Orthorhombic W2AlNi from first principles

W2AlNi was modelled from W2IrNi (Pmm2) by replacing Ir by Al.

How was it computed?
The geometry is from r2SCAN (500 eV cutoff) under symmetry constraints. Values from the hybrid HSE06 follow a separate relaxation.

Computing times, on virtual CPUs of a shared AMD EPYC server
Method | k-points | One run
r2SCAN | 15×9×9 | 66 s on 1 CPU
r2SCAN+rVV10 | 15×9×9 | 38 s on 1 CPU
HSE06 | 12×7×7 | 38 s on 4 CPUs
HISS | 12×7×7 | 40 s on 4 CPUs
PBEsol+DMFT (w2dynamics) | 18×10×10 | not given
One run is the wall time to compute the 4-atom cell from scratch, at fixed geometry with those k-points, plus any analysis of its bands, orbitals and charges, which differs between methods. DMFT's k-points and times are for primitive cells, which can have fewer atoms, and one run covers its bands and all the iterations of its loop.

A machine-learned potential finds that this structure, once disturbed, distorts and gains at least 93 meV per atom. The properties listed below are for a state with no moment on Ni. The plasma energy is the unscreened one, from the bands' slopes on the Fermi surface, which was sampled on a fine grid of its own, and not on the k-mesh. It is not the plasmon's energy, which is shifted by transitions between bands. Among metals that have been measured, Drude fits to optical data mostly come within 10% of such values for simple and noble metals. They are up to about 40% lower for transition metals and their compounds, and lower still for strongly correlated ones. The mean over directions is a root mean square. Spin-orbit coupling can matter with W: in tests on metals with 5d elements, it lowered the plasma energy by 5% typically and 17% at most. The product ρλ of resistivity and mean free path follows from the Fermi surface alone, which was sampled on a fine grid of its own, and not on the k-mesh. It assumes one mean free path λ for all electrons, and gives neither ρ nor λ by itself. The smaller it is, the less resistivity a thin film's or wire's surfaces add. As a guide to real films it is rough: among metals that have been measured, fits to resistivity against thickness match it for some, and are larger for most, at times tenfold. The mean over directions is a harmonic one. Spin-orbit coupling can matter with W: in tests on W and Pt, it raised ρλ by 10 to 25%. HSE06 tends to make a metal's bands too wide and its moments too large, so a GGA is often nearer to measurement.

Where are the atoms?
The crystal is orthorhombic (Pmm2). Its primitive cell in extended XYZ format, in Å:
4
Lattice="2.7302 0 0 0 4.3868 0 0 0 4.7655" pbc="T T T"
Ni 1.365 0 2.504
W 0 0 0.066
W 0 2.193 1.509
Al 1.365 2.193 3.85

What does the calculation predict?
Property | Method and value
Formation energy (eV/atom) | r2SCAN gives 0.107, HSE06 gives 0.168
Volume per atom (Å³) | r2SCAN gives 14.27, HSE06 gives 14.23
Drude plasma energy (mean over directions), in eV | r2SCAN gives 4.19
Resistivity times mean free path, ρλ (mean over directions), in 10⁻¹⁶ Ω m² | r2SCAN gives 9.83

It has no band gap in r2SCAN, and the states at the Fermi level are mainly W d and Ni d. It has none in HSE06 or HISS either. Dynamical mean-field theory (PBEsol+DMFT in w2dynamics; U = 8.5 eV and J = 0.93 eV on Ni d) describes the paramagnet at 600 K. Such results depend on U and J. The paramagnet is a Fermi liquid. It has a mass enhancement of 1.2 and no large unscreened d moment.

What is known of its stability?
At 0 K, PBEsol in a DFT program finds it unstable, with imaginary vibration at the zone centre (down to 68i cm⁻¹). In r2SCAN it is unstable against its elements.